Relaxed structures: LaRh2Zn3

In LaRh2Zn3, one Rh atom in 12 was replaced by Fe or Pt. All runs used one cell of 36 atoms, in which the atoms and the lattice relaxed.

LaRh2Zn3 (P6/mmm), relaxed in PBEsol:
{"group": "P6/mmm", "cell": {"a": 5.353, "c": 4.113}, "sites": [["La", "1a", 0, 0, 0], ["Rh", "2c", "1/3", "2/3", 0], ["Zn", "3g", 0, 0.5, 0.5]]}

Fe substituting for Rh in LaRh2Zn3 (P6/mmm), 1 in 12, spin-polarized, relaxed in PBEsol:
{"group": "R32", "cell": {"a": 9.237, "c": 24.796}, "sites": [["Fe", "3a", 0, 0, 0], ["La", "9d", 0, 0.6603, 0], ["La", "9e", 0, 0.6673, 0.5], ["Rh", "3b", 0, 0, 0.5], ["Rh", "6c", 0, 0, 0.1678], ["Rh", "6c", 0, 0, 0.3333], ["Rh", "9d", 0, 0.3184, 0], ["Rh", "9e", 0, 0.3327, 0.5], ["Zn", "18f", 0.0001, 0.1639, 0.0841], ["Zn", "18f", 0.0015, 0.1691, 0.7497], ["Zn", "18f", 0.0017, 0.1684, 0.5835]]}

Fe substituting for Rh in LaRh2Zn3 (P6/mmm), 1 in 12, spin-polarized, relaxed in r2SCAN (doubtful):
{"group": "R32", "cell": {"a": 9.359, "c": 24.845}, "sites": [["Fe", "3a", 0, 0, 0], ["La", "9d", 0, 0.6576, 0], ["La", "9e", 0, 0.6678, 0.5], ["Rh", "3b", 0, 0, 0.5], ["Rh", "6c", 0, 0, 0.168], ["Rh", "6c", 0, 0, 0.333], ["Rh", "9d", 0, 0.3142, 0], ["Rh", "9e", 0, 0.3311, 0.5], ["Zn", "18f", 0, 0.1647, 0.085], ["Zn", "18f", 0.0019, 0.1699, 0.7497], ["Zn", "18f", 0.0021, 0.1683, 0.5837]]}

Pt substituting for Rh in LaRh2Zn3 (P6/mmm), 1 in 12, relaxed in PBEsol:
{"group": "R32", "cell": {"a": 9.287, "c": 24.701}, "sites": [["La", "9d", 0, 0.6673, 0], ["La", "9e", 0, 0.6623, 0.5], ["Pt", "3b", 0, 0, 0.5], ["Rh", "3a", 0, 0, 0], ["Rh", "6c", 0, 0, 0.1667], ["Rh", "6c", 0, 0, 0.3333], ["Rh", "9d", 0, 0.333, 0], ["Rh", "9e", 0, 0.331, 0.5], ["Zn", "18f", 0.0001, 0.1674, 0.4161], ["Zn", "18f", 0.0006, 0.167, 0.0833], ["Zn", "18f", 0.0007, 0.1671, 0.25]]}

Pt substituting for Rh in LaRh2Zn3 (P6/mmm), 1 in 12, relaxed in r2SCAN:
{"group": "R32", "cell": {"a": 9.401, "c": 24.7}, "sites": [["La", "9d", 0, 0.6673, 0], ["La", "9e", 0, 0.6625, 0.5], ["Pt", "3b", 0, 0, 0.5], ["Rh", "3a", 0, 0, 0], ["Rh", "6c", 0, 0, 0.1667], ["Rh", "6c", 0, 0, 0.3333], ["Rh", "9d", 0, 0.3331, 0], ["Rh", "9e", 0, 0.3313, 0.5], ["Zn", "18f", 0.0001, 0.1675, 0.416], ["Zn", "18f", 0.0006, 0.167, 0.0833], ["Zn", "18f", 0.0007, 0.1671, 0.25]]}
